Relaxed structures: Pb5SnTe6

One point defect at a time was put into Pb5SnTe6: Pb-on-Te antisite (site 4 of 4); Pb vacancy (site 2 of 3); Te-on-Pb antisite (site 2 of 3). The perfect cell has 24 atoms. Its lattice was held, and the atoms relaxed.

Pb5SnTe6 (P2/m), relaxed in r2SCAN:
{"group": "P2/m", "cell": {"a": 7.978, "b": 4.599, "c": 11.279, "beta": 90.07}, "sites": [["Pb", "1b", 0, 0.5, 0], ["Pb", "2m", 0.1669, 0, 0.6692], ["Pb", "2n", 0.3335, 0.5, 0.3329], ["Sn", "1d", 0.5, 0, 0], ["Te", "1f", 0, 0.5, 0.5], ["Te", "1g", 0.5, 0, 0.5], ["Te", "2m", 0.171, 0, 0.1644], ["Te", "2n", 0.3376, 0.5, 0.8378]]}

Pb5SnTe6 (P2/m), relaxed in PBEsol:
{"group": "P2/m", "cell": {"a": 7.869, "b": 4.533, "c": 11.127, "beta": 90.09}, "sites": [["Pb", "1b", 0, 0.5, 0], ["Pb", "2m", 0.1667, 0, 0.6696], ["Pb", "2n", 0.3334, 0.5, 0.3332], ["Sn", "1d", 0.5, 0, 0], ["Te", "1f", 0, 0.5, 0.5], ["Te", "1g", 0.5, 0, 0.5], ["Te", "2m", 0.1713, 0, 0.1643], ["Te", "2n", 0.3378, 0.5, 0.838]]}

A neutral Pb-on-Te antisite (site 4 of 4) in Pb5SnTe6 (P2/m), 24-atom cell, relaxed in r2SCAN:
{"group": "C2/m", "cell": {"a": 15.957, "b": 9.198, "c": 13.807, "beta": 125.22}, "sites": [["Pb", "2d", 0, 0.5, 0.5], ["Pb", "4i", 0.2485, 0.5, 0.0011], ["Pb", "4i", 0.2493, 0.5, 0.3314], ["Pb", "4i", 0.25, 0, 0.3347], ["Pb", "8j", 0.0003, 0.2562, 0.337], ["Sn", "4g", 0, 0.2467, 0], ["Te", "2c", 0, 0, 0.5], ["Te", "4f", 0.25, 0.25, 0.5], ["Te", "4i", 0.0005, 0.5, 0.8393], ["Te", "4i", 0.0014, 0, 0.1616], ["Te", "8j", 0.245, 0.2485, 0.1631]]}

A neutral Pb-on-Te antisite (site 4 of 4) in Pb5SnTe6 (P2/m), 24-atom cell, relaxed in PBEsol:
{"group": "C2/m", "cell": {"a": 15.738, "b": 9.067, "c": 13.618, "beta": 125.21}, "sites": [["Pb", "2d", 0, 0.5, 0.5], ["Pb", "4i", 0.2493, 0.5, 0.6651], ["Pb", "4i", 0.2493, 0.5, 0.332], ["Pb", "4i", 0.2494, 0.5, 0.0014], ["Pb", "8j", 0.0003, 0.2541, 0.6643], ["Sn", "4g", 0, 0.2483, 0], ["Te", "2c", 0, 0, 0.5], ["Te", "4f", 0.25, 0.25, 0.5], ["Te", "4i", 0.0005, 0.5, 0.8395], ["Te", "4i", 0.0012, 0, 0.1627], ["Te", "8j", 0.245, 0.2484, 0.1631]]}

A neutral Pb vacancy (site 2 of 3) in Pb5SnTe6 (P2/m), 24-atom cell, relaxed in r2SCAN:
23
Lattice="0 -9.198 0 7.9784 -4.599 -0.0052 -0.0073 4.599 11.279" pbc="T T T"
Pb 7.967 -11.498 0.039
Te 5.227 -6.899 1.846
Te 5.24 -2.3 1.821
Te 1.313 -4.615 1.903
Te 1.313 0.016 1.903
Pb 6.718 -9.14 3.678
Pb 2.67 -6.899 3.71
Pb 6.718 -4.657 3.678
Pb 2.647 -2.3 3.951
Te 7.941 -6.899 5.677
Te 3.951 -4.597 5.689
Te 7.935 -2.3 5.697
Te 3.951 -0.002 5.689
Pb 1.416 -4.585 7.425
Pb 1.416 -0.014 7.425
Pb 5.298 -2.3 7.513
Te 6.523 -4.613 9.468
Te 2.684 -2.3 9.537
Te 6.523 0.014 9.468
Te 2.711 2.3 9.482
Pb 7.963 -2.3 11.118
Sn 4.082 -4.665 11.162
Sn 4.082 0.066 11.162

A neutral Pb vacancy (site 2 of 3) in Pb5SnTe6 (P2/m), 24-atom cell, relaxed in PBEsol:
23
Lattice="0 -9.0669 0 7.8689 -4.5334 -0.0061 -0.0087 4.5334 11.1268" pbc="T T T"
Pb 7.856 -11.334 0.04
Te 1.36 -9.082 1.834
Te 5.186 -6.8 1.766
Te 1.36 -4.519 1.834
Te 5.18 -2.267 1.8
Pb 6.558 -9.018 3.675
Pb 2.634 -6.8 3.666
Pb 6.558 -4.583 3.675
Pb 2.629 -2.267 3.928
Te 3.946 -9.028 5.61
Te 7.834 -6.8 5.599
Te 3.946 -4.572 5.61
Te 7.847 -2.267 5.564
Pb 1.319 -4.53 7.412
Pb 5.231 -2.267 7.42
Pb 1.319 -0.004 7.412
Te 2.706 -6.8 9.287
Te 6.469 -4.567 9.283
Te 6.469 0.034 9.283
Te 2.655 -2.267 9.363
Pb -0.001 2.267 10.927
Sn 3.941 -4.584 11.084
Sn 3.941 0.051 11.084

A neutral Te-on-Pb antisite (site 2 of 3) in Pb5SnTe6 (P2/m), 24-atom cell, relaxed in r2SCAN:
24
Lattice="0 -9.198 0 7.9784 -4.599 -0.0052 -0.0073 4.599 11.279" pbc="T T T"
Pb 7.968 -11.498 -0.005
Te 5.388 -11.498 1.79
Te 5.194 -6.899 1.87
Te 1.366 -4.532 1.868
Te 1.366 -0.067 1.868
Pb 6.654 -9.157 3.725
Pb 2.661 -6.899 3.737
Pb 6.654 -4.64 3.725
Pb 2.706 -2.3 3.745
Te 0.242 -2.3 5.498
Te 7.955 -2.3 5.649
Te 4.069 -9.058 5.743
Te 4.069 -4.739 5.743
Te 5.311 -6.899 7.513
Pb 1.309 -4.597 7.533
Pb 5.315 -2.3 7.523
Pb 1.309 -0.002 7.533
Te 6.545 -9.072 9.334
Te 6.545 -4.725 9.334
Te 2.715 -2.3 9.456
Te 2.474 2.3 9.593
Sn 3.934 -4.641 11.26
Pb 7.939 -2.3 11.267
Sn 3.934 0.042 11.26

A neutral Te-on-Pb antisite (site 2 of 3) in Pb5SnTe6 (P2/m), 24-atom cell, relaxed in PBEsol:
24
Lattice="0 -9.0669 0 7.8689 -4.5334 -0.0061 -0.0087 4.5334 11.1268" pbc="T T T"
Sn 3.905 -9.1 -0.004
Pb 0.022 -6.8 0.034
Sn 3.905 -4.501 -0.004
Te 5.28 -11.334 1.776
Te 5.138 -6.8 1.807
Te 1.343 -4.46 1.836
Te 1.343 -0.074 1.836
Pb 6.565 -9.033 3.672
Pb 2.604 -6.8 3.671
Pb 6.565 -4.568 3.672
Pb 2.685 -2.267 3.749
Te 0.17 -2.267 5.458
Te 7.844 -2.267 5.55
Te 3.996 -8.947 5.646
Te 3.996 -4.653 5.646
Te 5.243 -6.8 7.421
Pb 1.3 -4.533 7.444
Pb 5.242 -2.267 7.419
Pb 1.3 0 7.444
Te 6.456 -8.955 9.218
Te 6.456 -4.645 9.218
Te 2.665 -2.267 9.325
Te 2.491 2.267 9.415
Pb 7.816 -2.267 11.072
